Relaxed structures: Cd2Zn6S5Te3

One point defect at a time was put into Cd2Zn6S5Te3: S-on-Te antisite (site 1 of 3); Cd-on-Te antisite (site 3 of 3); O interstitial. The perfect cell has 48 atoms. Its lattice was held, and the atoms relaxed.

Cd2Zn6S5Te3 (P3m1), relaxed in HSE06:
{"group": "P3m1", "cell": {"a": 4.096, "c": 27.072}, "sites": [["Cd", "1a", 0, 0, 0.0177], ["Cd", "1a", 0, 0, 0.7504], ["S", "1a", 0, 0, 0.1108], ["S", "1a", 0, 0, 0.3338], ["S", "1a", 0, 0, 0.8446], ["S", "1c", "2/3", "1/3", 0.2226], ["S", "1c", "2/3", "1/3", 0.7172], ["Te", "1a", 0, 0, 0.5922], ["Te", "1b", "1/3", "2/3", 0.4567], ["Te", "1b", "1/3", "2/3", 0.9671], ["Zn", "1a", 0, 0, 0.247], ["Zn", "1a", 0, 0, 0.4952], ["Zn", "1b", "1/3", "2/3", 0.3585], ["Zn", "1b", "1/3", "2/3", 0.8693], ["Zn", "1c", "2/3", "1/3", 0.1358], ["Zn", "1c", "2/3", "1/3", 0.631]]}

A neutral S-on-Te antisite (site 1 of 3) in Cd2Zn6S5Te3 (P3m1), 48-atom cell, relaxed in HSE06:
{"group": "P31m", "cell": {"a": 7.094, "c": 27.072}, "sites": [["Cd", "3c", 0, 0.3327, 0.7488], ["Cd", "3c", 0, 0.3334, 0.0183], ["S", "1a", 0, 0, 0.4562], ["S", "3c", 0, 0.33, 0.3369], ["S", "3c", 0, 0.3331, 0.1119], ["S", "3c", 0, 0.3332, 0.8434], ["S", "3c", 0, 0.6654, 0.2247], ["S", "3c", 0, 0.6658, 0.7149], ["Te", "1a", 0, 0, 0.9672], ["Te", "2b", "1/3", "2/3", 0.458], ["Te", "2b", "1/3", "2/3", 0.9671], ["Te", "3c", 0, 0.3311, 0.5889], ["Zn", "1a", 0, 0, 0.3659], ["Zn", "1a", 0, 0, 0.8689], ["Zn", "2b", "1/3", "2/3", 0.3606], ["Zn", "2b", "1/3", "2/3", 0.8688], ["Zn", "3c", 0, 0.3044, 0.4908], ["Zn", "3c", 0, 0.3304, 0.2497], ["Zn", "3c", 0, 0.6663, 0.1375], ["Zn", "3c", 0, 0.6666, 0.6284]]}

A neutral S-on-Te antisite (site 1 of 3) in Cd2Zn6S5Te3 (P3m1), 48-atom cell, relaxed in PBEsol:
{"group": "P31m", "cell": {"a": 6.998, "c": 26.804}, "sites": [["Cd", "3c", 0, 0.3325, 0.7488], ["Cd", "3c", 0, 0.3334, 0.0194], ["S", "1a", 0, 0, 0.4558], ["S", "3c", 0, 0.33, 0.3371], ["S", "3c", 0, 0.3331, 0.1126], ["S", "3c", 0, 0.3332, 0.8435], ["S", "3c", 0, 0.6653, 0.2252], ["S", "3c", 0, 0.6657, 0.7144], ["Te", "1a", 0, 0, 0.9666], ["Te", "2b", "1/3", "2/3", 0.4578], ["Te", "2b", "1/3", "2/3", 0.9666], ["Te", "3c", 0, 0.3312, 0.5884], ["Zn", "1a", 0, 0, 0.3658], ["Zn", "1a", 0, 0, 0.8679], ["Zn", "2b", "1/3", "2/3", 0.3604], ["Zn", "2b", "1/3", "2/3", 0.8678], ["Zn", "3c", 0, 0.3035, 0.4906], ["Zn", "3c", 0, 0.3306, 0.2501], ["Zn", "3c", 0, 0.6662, 0.1381], ["Zn", "3c", 0, 0.6667, 0.6281]]}

A neutral S-on-Te antisite (site 1 of 3) in Cd2Zn6S5Te3 (P3m1), 48-atom cell, relaxed in r2SCAN:
{"group": "P31m", "cell": {"a": 7.058, "c": 26.979}, "sites": [["Cd", "3c", 0, 0.3326, 0.7487], ["Cd", "3c", 0, 0.3334, 0.0189], ["S", "1a", 0, 0, 0.456], ["S", "3c", 0, 0.3299, 0.337], ["S", "3c", 0, 0.3331, 0.1127], ["S", "3c", 0, 0.3332, 0.8435], ["S", "3c", 0, 0.6653, 0.2252], ["S", "3c", 0, 0.6657, 0.714], ["Te", "1a", 0, 0, 0.9668], ["Te", "2b", "1/3", "2/3", 0.4577], ["Te", "2b", "1/3", "2/3", 0.9668], ["Te", "3c", 0, 0.3311, 0.5884], ["Zn", "1a", 0, 0, 0.3659], ["Zn", "1a", 0, 0, 0.8687], ["Zn", "2b", "1/3", "2/3", 0.3605], ["Zn", "2b", "1/3", "2/3", 0.8686], ["Zn", "3c", 0, 0.3041, 0.4906], ["Zn", "3c", 0, 0.3304, 0.2501], ["Zn", "3c", 0, 0.6662, 0.1382], ["Zn", "3c", 0, 0.6666, 0.6278]]}

A neutral Cd-on-Te antisite (site 3 of 3) in Cd2Zn6S5Te3 (P3m1), 48-atom cell, relaxed in HSE06:
{"group": "P31m", "cell": {"a": 7.094, "c": 27.072}, "sites": [["Cd", "1a", 0, 0, 0.0186], ["Cd", "1a", 0, 0, 0.5772], ["Cd", "1a", 0, 0, 0.7547], ["Cd", "2b", "1/3", "2/3", 0.0188], ["Cd", "2b", "1/3", "2/3", 0.7552], ["S", "1a", 0, 0, 0.1107], ["S", "1a", 0, 0, 0.3322], ["S", "1a", 0, 0, 0.8479], ["S", "2b", "1/3", "2/3", 0.1109], ["S", "2b", "1/3", "2/3", 0.33], ["S", "2b", "1/3", "2/3", 0.8483], ["S", "3c", 0, 0.3325, 0.2211], ["S", "3c", 0, 0.3339, 0.7225], ["Te", "2b", "1/3", "2/3", 0.5932], ["Te", "3c", 0, 0.6617, 0.452], ["Te", "3c", 0, 0.6665, 0.9688], ["Zn", "1a", 0, 0, 0.2461], ["Zn", "1a", 0, 0, 0.4864], ["Zn", "2b", "1/3", "2/3", 0.2442], ["Zn", "2b", "1/3", "2/3", 0.4915], ["Zn", "3c", 0, 0.3148, 0.6375], ["Zn", "3c", 0, 0.3326, 0.1352], ["Zn", "3c", 0, 0.6619, 0.3547], ["Zn", "3c", 0, 0.667, 0.8722]]}

A neutral Cd-on-Te antisite (site 3 of 3) in Cd2Zn6S5Te3 (P3m1), 48-atom cell, relaxed in PBEsol:
{"group": "P31m", "cell": {"a": 6.998, "c": 26.804}, "sites": [["Cd", "1a", 0, 0, 0.0194], ["Cd", "1a", 0, 0, 0.577], ["Cd", "1a", 0, 0, 0.7546], ["Cd", "2b", "1/3", "2/3", 0.0199], ["Cd", "2b", "1/3", "2/3", 0.7545], ["S", "1a", 0, 0, 0.1115], ["S", "1a", 0, 0, 0.3331], ["S", "1a", 0, 0, 0.848], ["S", "2b", "1/3", "2/3", 0.1119], ["S", "2b", "1/3", "2/3", 0.3306], ["S", "2b", "1/3", "2/3", 0.8479], ["S", "3c", 0, 0.3322, 0.2219], ["S", "3c", 0, 0.3331, 0.7211], ["Te", "2b", "1/3", "2/3", 0.5927], ["Te", "3c", 0, 0.6613, 0.4524], ["Te", "3c", 0, 0.6662, 0.9681], ["Zn", "1a", 0, 0, 0.2468], ["Zn", "1a", 0, 0, 0.4863], ["Zn", "2b", "1/3", "2/3", 0.2447], ["Zn", "2b", "1/3", "2/3", 0.4927], ["Zn", "3c", 0, 0.3097, 0.6362], ["Zn", "3c", 0, 0.3325, 0.1358], ["Zn", "3c", 0, 0.6619, 0.3549], ["Zn", "3c", 0, 0.6666, 0.8709]]}

A neutral Cd-on-Te antisite (site 3 of 3) in Cd2Zn6S5Te3 (P3m1), 48-atom cell, relaxed in r2SCAN:
{"group": "P31m", "cell": {"a": 7.058, "c": 26.979}, "sites": [["Cd", "1a", 0, 0, 0.0192], ["Cd", "1a", 0, 0, 0.5786], ["Cd", "1a", 0, 0, 0.7542], ["Cd", "2b", "1/3", "2/3", 0.0194], ["Cd", "2b", "1/3", "2/3", 0.7547], ["S", "1a", 0, 0, 0.1115], ["S", "1a", 0, 0, 0.3325], ["S", "1a", 0, 0, 0.8477], ["S", "2b", "1/3", "2/3", 0.1118], ["S", "2b", "1/3", "2/3", 0.3305], ["S", "2b", "1/3", "2/3", 0.848], ["S", "3c", 0, 0.3325, 0.2217], ["S", "3c", 0, 0.3339, 0.721], ["Te", "2b", "1/3", "2/3", 0.5923], ["Te", "3c", 0, 0.6636, 0.4522], ["Te", "3c", 0, 0.6665, 0.9683], ["Zn", "1a", 0, 0, 0.2465], ["Zn", "1a", 0, 0, 0.4881], ["Zn", "2b", "1/3", "2/3", 0.2447], ["Zn", "2b", "1/3", "2/3", 0.4912], ["Zn", "3c", 0, 0.3144, 0.6363], ["Zn", "3c", 0, 0.3327, 0.1358], ["Zn", "3c", 0, 0.6622, 0.355], ["Zn", "3c", 0, 0.667, 0.8718]]}

A neutral O interstitial in Cd2Zn6S5Te3 (P3m1), 48-atom cell, relaxed in HSE06:
49
Lattice="0 7.0941 0 -6.1437 -3.547 0 0 0 27.0722" pbc="T T T"
O -4.096 -2.117 0.079
Cd -5.981 -3.156 0.484
Cd -2.21 3.938 0.484
Cd -4.096 0.115 0.619
S -6.137 -3.412 3.03
S -2.055 3.682 3.03
S -4.096 0.125 3.115
Zn -2.03 -1.069 3.721
Zn -4.096 2.517 3.722
Zn -0.018 2.478 3.721
S -2.041 -1.095 6.066
S -4.096 2.457 6.066
S -0.007 2.452 6.066
Zn -6.143 -3.462 6.709
Zn -4.096 0.083 6.699
Zn -2.049 3.632 6.709
S -4.096 0.041 9.049
S 0.001 0.043 9.056
S -2.048 3.59 9.056
Zn -4.096 -2.328 9.707
Zn -2.048 1.218 9.704
Zn 0.001 4.765 9.704
Te -2.047 1.152 12.354
Te -4.096 4.697 12.358
Te -0.001 4.7 12.354
Zn -4.096 -0.033 13.378
Zn -2.046 3.512 13.386
Zn -0.002 7.059 13.386
Te -4.096 -0.098 15.996
Te -2.042 3.44 16.007
Te -0.006 6.987 16.007
Zn -6.13 -1.294 17.042
Zn -4.096 2.26 17.038
Zn -2.061 5.8 17.042
S -6.107 -1.352 19.373
S -4.096 2.216 19.366
S -2.085 5.742 19.373
Cd -2.02 3.364 20.219
Cd -0.027 6.911 20.219
Cd -4.096 -0.138 20.306
S -4.096 0.1 22.821
S -1.911 3.163 22.761
S -0.137 6.71 22.761
Zn -4.096 3.644 23.491
Zn -1.975 0.93 23.606
Zn -0.073 4.477 23.606
Te -4.096 -1.499 25.098
Te -6.128 1.457 26.289
Te -2.063 1.457 26.289

A neutral O interstitial in Cd2Zn6S5Te3 (P3m1), 48-atom cell, relaxed in PBEsol:
49
Lattice="0 6.9981 0 -6.0605 -3.4991 0 0 0 26.8043" pbc="T T T"
O -4.04 -2.059 0.131
Cd -5.923 -3.087 0.499
Cd -2.158 3.911 0.499
Cd -4.04 0.152 0.635
S -6.058 -3.357 3.016
S -2.023 3.641 3.016
S -4.04 0.138 3.108
Zn -2.002 -1.042 3.689
Zn -4.04 2.495 3.689
Zn -0.018 2.457 3.689
S -2.013 -1.068 6.013
S -4.04 2.438 6.013
S -0.007 2.431 6.013
Zn -6.06 -3.401 6.644
Zn -4.04 0.096 6.632
Zn -2.021 3.597 6.644
S -4.04 0.051 8.957
S 0 0.052 8.965
S -2.021 3.551 8.965
Zn -4.04 -2.285 9.601
Zn -6.06 1.213 9.598
Zn -2.021 1.213 9.598
Te -2.019 1.134 12.219
Te -4.04 4.63 12.223
Te -0.002 4.633 12.219
Zn -4.04 -0.035 13.241
Zn -2.019 3.461 13.251
Zn -0.001 6.96 13.251
Te -4.04 -0.112 15.823
Te -2.015 3.375 15.835
Te -0.005 6.874 15.835
Zn -6.047 -1.294 16.864
Zn -4.04 2.212 16.868
Zn -2.034 5.704 16.864
S -6.025 -1.358 19.163
S -4.04 2.163 19.165
S -2.055 5.64 19.163
Cd -1.992 3.298 20.027
Cd -0.028 6.797 20.027
Cd -4.04 -0.165 20.1
S -1.877 3.1 22.538
S -0.143 6.599 22.538
S -4.04 0.083 22.592
Zn -4.04 3.556 23.292
Zn -1.942 0.895 23.368
Zn -0.078 4.394 23.368
Te -4.04 -1.468 24.845
Te -6.037 1.466 26.003
Te -2.044 1.466 26.003

A neutral O interstitial in Cd2Zn6S5Te3 (P3m1), 48-atom cell, relaxed in r2SCAN:
49
Lattice="0 7.0579 0 -6.1124 -3.529 0 0 0 26.9787" pbc="T T T"
O -4.075 -2.098 0.12
Cd -5.966 -3.122 0.508
Cd -2.184 3.936 0.508
Cd -4.075 0.13 0.621
S -6.108 -3.399 3.046
S -2.042 3.659 3.046
S -4.075 0.123 3.121
Zn -2.022 -1.065 3.724
Zn -4.075 2.498 3.723
Zn -0.015 2.464 3.724
S -2.031 -1.088 6.058
S -4.075 2.446 6.057
S -0.006 2.441 6.058
Zn -6.111 -3.442 6.693
Zn -4.075 0.085 6.684
Zn -2.039 3.616 6.693
S -4.075 0.043 9.019
S 0.001 0.044 9.026
S -2.038 3.573 9.026
Zn -4.075 -2.314 9.671
Zn -2.038 1.214 9.667
Zn 0 4.743 9.667
Te -2.037 1.144 12.305
Te -4.075 4.672 12.309
Te -0.001 4.673 12.305
Zn -4.075 -0.035 13.324
Zn -2.036 3.492 13.332
Zn -0.002 7.021 13.332
Te -4.075 -0.101 15.927
Te -2.032 3.418 15.938
Te -0.006 6.947 15.938
Zn -6.099 -1.291 16.964
Zn -4.075 2.244 16.964
Zn -2.051 5.767 16.964
S -6.074 -1.349 19.278
S -4.075 2.198 19.276
S -2.076 5.709 19.278
Cd -2.009 3.345 20.142
Cd -0.028 6.874 20.142
Cd -4.075 -0.144 20.233
S -4.075 0.099 22.745
S -1.895 3.144 22.678
S -0.143 6.673 22.678
Zn -4.075 3.6 23.415
Zn -1.96 0.926 23.521
Zn -0.078 4.455 23.521
Te -4.075 -1.512 25.012
Te -6.096 1.473 26.185
Te -2.054 1.473 26.185
